Computed properties of KLi2AgO2 (Cm)

The starting structure is that of KTlO (C2/m), with Tl replaced by Li and half of the K replaced by Ag in one ordered arrangement.

How was it computed?
We optimised the atoms and lattice with plane-wave PBEsol in Quantum ESPRESSO, keeping the symmetry. We then ran the hybrid HSE06@PBE (GPAW) and r2SCAN (VASP) on the result. For comparison we relaxed it with the machine-learned potential SevenNet-0.

Computing times, on virtual CPUs of a shared server
Method | k-points | One run
PBEsol (Quantum ESPRESSO) | 8×5×8 | 1.7 min on 4 CPUs
r2SCAN (VASP) | 8×5×8 | not given
HSE06@PBE (GPAW) | 5×3×5 | not given
SevenNet-0 | n/a | under 1 s on 1 CPU
One run is the wall time to compute the 6-atom cell from scratch, at fixed geometry with those k-points, plus any analysis of its bands, orbitals and charges, which differs between methods.

A machine-learned potential finds that this structure, once disturbed, distorts and gains at least 119 meV per atom.

What does the calculation predict?
Property | Method and value
Band gap (eV) | PBEsol gives 0.99, HSE06@PBE gives 2.38, r2SCAN gives 1.20
Formation energy (eV/atom) | PBEsol gives −1.120, SevenNet-0 gives −1.146
Volume per atom (Å³) | PBEsol gives 17.23, SevenNet-0 gives 18.42
Harmonic-mean electron mass (m_e) | PBEsol gives 0.623, r2SCAN gives 0.652

In PBEsol the gap is direct; the valence edge is mainly O p and Ag d.

What is known of its stability?
At 0 K, SevenNet-0 finds it unstable, with imaginary vibration at the zone centre (down to 126i cm⁻¹).

Where are the atoms?
The crystal is monoclinic (Cm). Its primitive cell in fractional coordinates:
a, b, c = 3.231, 6.252, 6.153 Å; α, β, γ = 119.28°, 105.22°, 90°
Li 0.7535 0.9295 0.5069
Li 0.3172 0.2198 0.6344
O 0.7453 0.2182 0.4905
O 0.3301 0.9055 0.6601
K 0.048 0.1305 0.0959
Ag 0.8061 0.5966 0.6121

K has 4 O at 2.66 to 2.76 Å.